Relaxed structures: In5N4P

In In5N4P, one N atom in 12 (site 4 of 4) was replaced by O or S. All runs used one cell of 30 atoms, in which the atoms and the lattice relaxed.

In5N4P (Cm), relaxed in r2SCAN:
{"group": "Cm", "cell": {"a": 6.3, "b": 3.636, "c": 15.287, "beta": 97.92}, "sites": [["In", "2a", 0.1041, 0.5, 0.8125], ["In", "2a", 0.2081, 0, 0.6248], ["In", "2a", 0.2912, 0.5, 0.3731], ["In", "2a", 0.3954, 0, 0.1861], ["In", "2a", 0.4997, 0.5, 0.9991], ["N", "2a", 0.056, 0.5, 0.6683], ["N", "2a", 0.2438, 0.5, 0.2313], ["N", "2a", 0.3478, 0, 0.0435], ["N", "2a", 0.4518, 0.5, 0.8557], ["P", "2a", 0.1521, 0, 0.4557]]}

In5N4P (Cm), relaxed in PBEsol:
{"group": "Cm", "cell": {"a": 6.271, "b": 3.62, "c": 15.275, "beta": 97.88}, "sites": [["In", "2a", 0.1042, 0.5, 0.8126], ["In", "2a", 0.2083, 0, 0.6252], ["In", "2a", 0.2909, 0.5, 0.3724], ["In", "2a", 0.3953, 0, 0.1858], ["In", "2a", 0.4997, 0.5, 0.999], ["N", "2a", 0.0561, 0.5, 0.6684], ["N", "2a", 0.2437, 0.5, 0.2312], ["N", "2a", 0.3478, 0, 0.0434], ["N", "2a", 0.4519, 0.5, 0.8557], ["P", "2a", 0.1522, 0, 0.4563]]}

In5N4P (Cm), relaxed in HSE06:
{"group": "Cm", "cell": {"a": 6.282, "b": 3.627, "c": 15.249, "beta": 97.9}, "sites": [["In", "2a", 0.0003, 0, 0.0009], ["In", "2a", 0.1046, 0.5, 0.8137], ["In", "2a", 0.2088, 0, 0.6269], ["In", "2a", 0.2919, 0.5, 0.3754], ["In", "2a", 0.396, 0, 0.1877], ["N", "2a", 0.0481, 0, 0.1442], ["N", "2a", 0.1522, 0.5, 0.9564], ["N", "2a", 0.2562, 0, 0.7687], ["N", "2a", 0.4439, 0, 0.3317], ["P", "2a", 0.3479, 0.5, 0.5445]]}

O substituting for N (site 4 of 4) in In5N4P (Cm), 1 in 12, relaxed in r2SCAN:
30
Lattice="-5.4826 3.1652 -0.0003 0.0002 6.3307 0.0003 -1.8289 -1.0559 -15.1035" pbc="T T T"
O -1.829 1.054 -14.442
N -3.656 4.22 -14.431
N -5.484 7.385 -14.431
In -3.656 4.22 -12.258
In -5.483 7.385 -12.258
In -1.828 1.055 -12.222
N -5.489 3.168 -11.623
N -1.828 3.158 -11.623
N -3.65 6.333 -11.623
In -5.483 3.165 -9.45
In -3.656 6.33 -9.45
In -1.828 3.165 -9.45
P -3.656 2.11 -8.236
P -5.483 5.275 -8.234
P -1.828 5.275 -8.235
In -3.656 2.11 -5.683
In -5.483 5.275 -5.681
In -1.828 5.275 -5.683
N -1.829 1.054 -5.018
N -3.655 4.22 -5.017
N -5.483 7.386 -5.017
In -1.829 1.054 -2.85
In -3.654 4.219 -2.849
In -5.483 7.387 -2.849
N -5.483 3.175 -2.175
N -1.819 3.16 -2.175
N -3.664 6.325 -2.175
In -1.881 3.196 -0.029
In -3.601 6.361 -0.029
In -5.482 9.434 -0.029

O substituting for N (site 4 of 4) in In5N4P (Cm), 1 in 12, relaxed in PBEsol:
30
Lattice="-5.4565 3.1497 -0.0006 0.0005 6.3003 0.0006 -1.8213 -1.0515 -15.0969" pbc="T T T"
O -1.821 1.049 -14.44
N -3.64 4.199 -14.425
N -5.458 7.349 -14.425
In -3.639 4.199 -12.258
In -5.458 7.349 -12.258
In -1.821 1.049 -12.222
N -1.82 3.144 -11.617
N -5.462 3.151 -11.617
N -3.635 6.302 -11.617
In -5.458 3.149 -9.457
In -1.82 3.149 -9.457
In -3.64 6.299 -9.457
P -3.639 2.099 -8.222
P -5.458 5.249 -8.22
P -1.82 5.249 -8.221
In -3.639 2.099 -5.673
In -5.457 5.25 -5.671
In -1.819 5.249 -5.672
N -1.82 1.049 -5.014
N -3.637 4.199 -5.013
N -5.457 7.35 -5.013
In -1.821 1.049 -2.847
In -3.636 4.199 -2.846
In -5.456 7.352 -2.846
N -1.81 3.145 -2.176
N -5.457 3.159 -2.176
N -3.646 6.295 -2.176
In -1.872 3.181 -0.032
In -3.584 6.331 -0.032
In -5.456 9.389 -0.032

O substituting for N (site 4 of 4) in In5N4P (Cm), 1 in 12, relaxed in HSE06:
30
Lattice="-5.4709 3.1589 0.0001 -0.0003 6.3174 -0.0001 -1.823 -1.0525 -15.0603" pbc="T T T"
O -1.823 1.053 -14.398
N -3.647 4.212 -14.388
N -5.471 7.371 -14.388
In -1.823 1.053 -12.178
In -3.647 4.212 -12.218
In -5.47 7.371 -12.218
N -5.476 3.163 -11.59
N -1.823 3.152 -11.59
N -3.641 6.321 -11.59
In -5.469 3.159 -9.417
In -1.823 3.16 -9.417
In -3.648 6.317 -9.417
P -3.646 2.106 -8.216
P -5.471 5.265 -8.215
P -1.823 5.265 -8.216
In -3.648 2.106 -5.673
In -5.471 5.265 -5.672
In -1.824 5.264 -5.674
N -1.824 1.053 -5.004
N -3.647 4.211 -5.003
N -5.471 7.371 -5.003
In -1.825 1.052 -2.846
In -3.646 4.211 -2.845
In -5.471 7.372 -2.845
N -5.471 3.169 -2.165
N -1.815 3.154 -2.166
N -3.656 6.313 -2.166
In -1.881 3.192 -0.03
In -3.59 6.35 -0.03
In -5.471 9.411 -0.03

S substituting for N (site 4 of 4) in In5N4P (Cm), 1 in 12, relaxed in r2SCAN:
30
Lattice="-5.5466 3.2025 0.0002 -0.0002 6.4047 -0.0002 -1.8478 -1.0668 -15.2442" pbc="T T T"
S -1.848 1.068 -14.582
N -3.697 4.271 -14.546
N -5.545 7.473 -14.546
In -3.697 4.271 -12.331
In -5.546 7.472 -12.331
In -1.847 1.069 -12.043
N -5.523 3.189 -11.657
N -1.849 3.229 -11.657
N -3.718 6.393 -11.657
In -5.512 3.178 -9.471
In -1.853 3.245 -9.471
In -3.727 6.388 -9.471
P -3.673 2.121 -8.295
P -5.571 5.323 -8.313
P -1.848 5.366 -8.295
In -5.547 5.337 -5.768
In -3.697 2.135 -5.743
In -1.849 5.338 -5.743
N -1.842 1.072 -5.096
N -3.705 4.274 -5.101
N -5.547 7.464 -5.101
In -1.828 1.079 -2.937
In -3.718 4.282 -2.939
In -5.547 7.449 -2.939
N -5.546 3.172 -2.264
N -1.875 3.218 -2.264
N -3.672 6.42 -2.264
In -2.111 3.354 -0.134
In -3.436 6.556 -0.135
In -5.546 9.305 -0.134

S substituting for N (site 4 of 4) in In5N4P (Cm), 1 in 12, relaxed in PBEsol:
30
Lattice="-5.5191 3.186 -0.0005 0.0004 6.3727 0.0005 -1.8421 -1.0635 -15.2308" pbc="T T T"
S -1.842 1.061 -14.565
N -3.682 4.247 -14.533
N -5.521 7.433 -14.533
In -3.681 4.248 -12.327
In -5.52 7.433 -12.327
In -1.84 1.062 -12.035
N -5.496 3.17 -11.649
N -1.842 3.214 -11.648
N -3.703 6.358 -11.648
In -5.483 3.158 -9.476
In -1.846 3.232 -9.475
In -3.714 6.352 -9.475
P -3.653 2.107 -8.278
P -5.55 5.293 -8.296
P -1.841 5.342 -8.278
In -5.521 5.309 -5.754
In -3.68 2.123 -5.73
In -1.841 5.31 -5.729
N -1.834 1.065 -5.09
N -3.687 4.252 -5.095
N -5.52 7.426 -5.095
In -1.82 1.073 -2.931
In -3.699 4.259 -2.934
In -5.519 7.412 -2.934
N -5.519 3.157 -2.265
N -1.864 3.201 -2.264
N -3.655 6.386 -2.265
In -2.096 3.335 -0.137
In -3.423 6.52 -0.138
In -5.518 9.263 -0.137

S substituting for N (site 4 of 4) in In5N4P (Cm), 1 in 12, relaxed in HSE06:
30
Lattice="-5.5342 3.1954 0.0005 -0.0002 6.3905 -0.0005 -1.8427 -1.0639 -15.2011" pbc="T T T"
S -1.843 1.066 -14.54
N -3.688 4.262 -14.508
N -5.532 7.457 -14.508
In -3.688 4.262 -12.294
In -5.533 7.456 -12.294
In -1.842 1.067 -12.006
N -5.512 3.183 -11.625
N -1.844 3.221 -11.626
N -3.708 6.38 -11.626
In -5.499 3.172 -9.441
In -1.848 3.237 -9.441
In -3.718 6.374 -9.441
P -3.664 2.117 -8.275
P -5.557 5.312 -8.292
P -1.844 5.354 -8.276
In -5.534 5.326 -5.756
In -3.688 2.13 -5.733
In -1.844 5.327 -5.733
N -1.837 1.069 -5.08
N -3.696 4.265 -5.085
N -5.534 7.448 -5.085
In -1.825 1.077 -2.931
In -3.709 4.272 -2.933
In -5.534 7.433 -2.933
N -5.534 3.164 -2.252
N -1.871 3.211 -2.253
N -3.663 6.406 -2.253
In -2.105 3.345 -0.132
In -3.43 6.541 -0.132
In -5.534 9.286 -0.132
